Relaxed structures: Ti2Nb2CN3

In Ti2Nb2CN3, every Ti atom was replaced by V, Zr or Hf. Each began in the structure of Ti2Nb2CN3, and the atoms and the lattice relaxed within its symmetry.

Ti2Nb2CN3 (P4mm), relaxed in HSEsol:
{"group": "P4mm", "cell": {"a": 3.042, "c": 8.585}, "sites": [["C", "1a", 0, 0, 0.744], ["N", "1a", 0, 0, 0.2558], ["N", "1b", 0.5, 0.5, 0.0064], ["N", "1b", 0.5, 0.5, 0.4943], ["Nb", "1a", 0, 0, 0.0013], ["Nb", "1b", 0.5, 0.5, 0.7467], ["Ti", "1a", 0, 0, 0.4972], ["Ti", "1b", 0.5, 0.5, 0.2544]]}

V2Nb2CN3 (P4mm), unstable to distortion according to a learned potential, relaxed in PBEsol:
{"group": "P4mm", "cell": {"a": 3.03, "c": 8.473}, "sites": [["C", "1a", 0, 0, 0.743], ["N", "1a", 0, 0, 0.2578], ["N", "1b", 0.5, 0.5, 0.008], ["N", "1b", 0.5, 0.5, 0.4916], ["Nb", "1a", 0, 0, 0.0056], ["Nb", "1b", 0.5, 0.5, 0.7396], ["V", "1a", 0, 0, 0.494], ["V", "1b", 0.5, 0.5, 0.2605]]}

V2Nb2CN3 (P4mm), unstable to distortion according to a learned potential, relaxed in r2SCAN+rVV10:
{"group": "P4mm", "cell": {"a": 3.045, "c": 8.517}, "sites": [["C", "1a", 0, 0, 0.7434], ["N", "1a", 0, 0, 0.2573], ["N", "1b", 0.5, 0.5, 0.0084], ["N", "1b", 0.5, 0.5, 0.4917], ["Nb", "1a", 0, 0, 0.0057], ["Nb", "1b", 0.5, 0.5, 0.7386], ["V", "1a", 0, 0, 0.4937], ["V", "1b", 0.5, 0.5, 0.2612]]}

V2Nb2CN3 (P4mm), unstable to distortion according to a learned potential, relaxed in HSE06:
{"group": "P4mm", "cell": {"a": 3.03, "c": 8.465}, "sites": [["C", "1a", 0, 0, 0.7443], ["N", "1a", 0, 0, 0.2573], ["N", "1b", 0.5, 0.5, 0.0082], ["N", "1b", 0.5, 0.5, 0.492], ["Nb", "1a", 0, 0, 0.0061], ["Nb", "1b", 0.5, 0.5, 0.7374], ["V", "1a", 0, 0, 0.4926], ["V", "1b", 0.5, 0.5, 0.2622]]}

V2Nb2CN3 (P4mm), unstable to distortion according to a learned potential, relaxed in HSEsol:
{"group": "P4mm", "cell": {"a": 3.013, "c": 8.414}, "sites": [["C", "1a", 0, 0, 0.7439], ["N", "1a", 0, 0, 0.2577], ["N", "1b", 0.5, 0.5, 0.0083], ["N", "1b", 0.5, 0.5, 0.4917], ["Nb", "1a", 0, 0, 0.0063], ["Nb", "1b", 0.5, 0.5, 0.7378], ["V", "1a", 0, 0, 0.4928], ["V", "1b", 0.5, 0.5, 0.2615]]}

Zr2Nb2CN3 (P4mm), relaxed in PBEsol:
{"group": "P4mm", "cell": {"a": 3.167, "c": 9.012}, "sites": [["C", "1a", 0, 0, 0.753], ["N", "1a", 0, 0, 0.2481], ["N", "1b", 0.5, 0.5, 0.502], ["N", "1b", 0.5, 0.5, 0.9972], ["Nb", "1a", 0, 0, 0.9933], ["Nb", "1b", 0.5, 0.5, 0.756], ["Zr", "1a", 0, 0, 0.5053], ["Zr", "1b", 0.5, 0.5, 0.2452]]}

Zr2Nb2CN3 (P4mm), relaxed in r2SCAN+rVV10:
{"group": "P4mm", "cell": {"a": 3.185, "c": 9.068}, "sites": [["C", "1a", 0, 0, 0.7526], ["N", "1a", 0, 0, 0.2486], ["N", "1b", 0.5, 0.5, 0.5009], ["N", "1b", 0.5, 0.5, 0.998], ["Nb", "1a", 0, 0, 0.9912], ["Nb", "1b", 0.5, 0.5, 0.7577], ["Zr", "1a", 0, 0, 0.5066], ["Zr", "1b", 0.5, 0.5, 0.2444]]}

Zr2Nb2CN3 (P4mm), relaxed in HSE06:
{"group": "P4mm", "cell": {"a": 3.171, "c": 9.05}, "sites": [["C", "1a", 0, 0, 0.7522], ["N", "1a", 0, 0, 0.2491], ["N", "1b", 0.5, 0.5, 0.4996], ["N", "1b", 0.5, 0.5, 0.9985], ["Nb", "1a", 0, 0, 0.9897], ["Nb", "1b", 0.5, 0.5, 0.7606], ["Zr", "1a", 0, 0, 0.5079], ["Zr", "1b", 0.5, 0.5, 0.2423]]}

Zr2Nb2CN3 (P4mm), relaxed in HSEsol:
{"group": "P4mm", "cell": {"a": 3.155, "c": 8.991}, "sites": [["C", "1a", 0, 0, 0.7524], ["N", "1a", 0, 0, 0.2491], ["N", "1b", 0.5, 0.5, 0.5001], ["N", "1b", 0.5, 0.5, 0.9981], ["Nb", "1a", 0, 0, 0.991], ["Nb", "1b", 0.5, 0.5, 0.7597], ["Zr", "1a", 0, 0, 0.5069], ["Zr", "1b", 0.5, 0.5, 0.2427]]}

Hf2Nb2CN3 (P4mm), unstable to distortion according to a learned potential, relaxed in PBEsol:
{"group": "P4mm", "cell": {"a": 3.151, "c": 8.967}, "sites": [["C", "1a", 0, 0, 0.7509], ["Hf", "1a", 0, 0, 0.5063], ["Hf", "1b", 0.5, 0.5, 0.2443], ["N", "1a", 0, 0, 0.2511], ["N", "1b", 0.5, 0.5, 0.4988], ["N", "1b", 0.5, 0.5, 0.9995], ["Nb", "1a", 0, 0, 0.9918], ["Nb", "1b", 0.5, 0.5, 0.7574]]}

Hf2Nb2CN3 (P4mm), unstable to distortion according to a learned potential, relaxed in r2SCAN+rVV10:
{"group": "P4mm", "cell": {"a": 3.168, "c": 9.017}, "sites": [["C", "1a", 0, 0, 0.7489], ["Hf", "1a", 0, 0, 0.5091], ["Hf", "1b", 0.5, 0.5, 0.2422], ["N", "1a", 0, 0, 0.2528], ["N", "1b", 0.5, 0.5, 0.0026], ["N", "1b", 0.5, 0.5, 0.4954], ["Nb", "1a", 0, 0, 0.9876], ["Nb", "1b", 0.5, 0.5, 0.7615]]}

Hf2Nb2CN3 (P4mm), unstable to distortion according to a learned potential, relaxed in HSE06:
{"group": "P4mm", "cell": {"a": 3.156, "c": 9.03}, "sites": [["C", "1a", 0, 0, 0.7502], ["Hf", "1a", 0, 0, 0.5084], ["Hf", "1b", 0.5, 0.5, 0.2423], ["N", "1a", 0, 0, 0.251], ["N", "1b", 0.5, 0.5, 0.0009], ["N", "1b", 0.5, 0.5, 0.4971], ["Nb", "1a", 0, 0, 0.9883], ["Nb", "1b", 0.5, 0.5, 0.7617]]}

Hf2Nb2CN3 (P4mm), unstable to distortion according to a learned potential, relaxed in HSEsol:
{"group": "P4mm", "cell": {"a": 3.139, "c": 8.965}, "sites": [["C", "1a", 0, 0, 0.7503], ["Hf", "1a", 0, 0, 0.5077], ["Hf", "1b", 0.5, 0.5, 0.2426], ["N", "1a", 0, 0, 0.251], ["N", "1b", 0.5, 0.5, 0.0007], ["N", "1b", 0.5, 0.5, 0.4975], ["Nb", "1a", 0, 0, 0.9894], ["Nb", "1b", 0.5, 0.5, 0.7609]]}

V2Nb2CN3 (P4mm), held on the lattice of Ti2Nb2CN3, relaxed in r2SCAN:
{"group": "P4mm", "cell": {"a": 3.08, "c": 8.685}, "sites": [["C", "1a", 0, 0, 0.7438], ["N", "1a", 0, 0, 0.2568], ["N", "1b", 0.5, 0.5, 0.0086], ["N", "1b", 0.5, 0.5, 0.4921], ["Nb", "1a", 0, 0, 0.0059], ["Nb", "1b", 0.5, 0.5, 0.7363], ["V", "1a", 0, 0, 0.4924], ["V", "1b", 0.5, 0.5, 0.2641]]}

V2Nb2CN3 (P4mm), held on the lattice of Ti2Nb2CN3, relaxed in PBEsol:
{"group": "P4mm", "cell": {"a": 3.06, "c": 8.624}, "sites": [["C", "1a", 0, 0, 0.7431], ["N", "1a", 0, 0, 0.2572], ["N", "1b", 0.5, 0.5, 0.008], ["N", "1b", 0.5, 0.5, 0.492], ["Nb", "1a", 0, 0, 0.0054], ["Nb", "1b", 0.5, 0.5, 0.7382], ["V", "1a", 0, 0, 0.493], ["V", "1b", 0.5, 0.5, 0.2632]]}

V2Nb2CN3 (P4mm), held on the lattice of Ti2Nb2CN3, relaxed in r2SCAN+rVV10:
{"group": "P4mm", "cell": {"a": 3.075, "c": 8.67}, "sites": [["C", "1a", 0, 0, 0.7438], ["N", "1a", 0, 0, 0.2569], ["N", "1b", 0.5, 0.5, 0.0085], ["N", "1b", 0.5, 0.5, 0.4921], ["Nb", "1a", 0, 0, 0.0059], ["Nb", "1b", 0.5, 0.5, 0.7367], ["V", "1a", 0, 0, 0.4925], ["V", "1b", 0.5, 0.5, 0.2636]]}

V2Nb2CN3 (P4mm), held on the lattice of Ti2Nb2CN3, relaxed in HSE06:
{"group": "P4mm", "cell": {"a": 3.059, "c": 8.635}, "sites": [["C", "1a", 0, 0, 0.745], ["N", "1a", 0, 0, 0.2566], ["N", "1b", 0.5, 0.5, 0.0084], ["N", "1b", 0.5, 0.5, 0.4926], ["Nb", "1a", 0, 0, 0.0061], ["Nb", "1b", 0.5, 0.5, 0.7351], ["V", "1a", 0, 0, 0.4909], ["V", "1b", 0.5, 0.5, 0.2653]]}

V2Nb2CN3 (P4mm), held on the lattice of Ti2Nb2CN3, relaxed in HSEsol:
{"group": "P4mm", "cell": {"a": 3.042, "c": 8.586}, "sites": [["C", "1a", 0, 0, 0.7447], ["N", "1a", 0, 0, 0.2571], ["N", "1b", 0.5, 0.5, 0.0085], ["N", "1b", 0.5, 0.5, 0.4923], ["Nb", "1a", 0, 0, 0.0064], ["Nb", "1b", 0.5, 0.5, 0.7355], ["V", "1a", 0, 0, 0.4911], ["V", "1b", 0.5, 0.5, 0.2646]]}
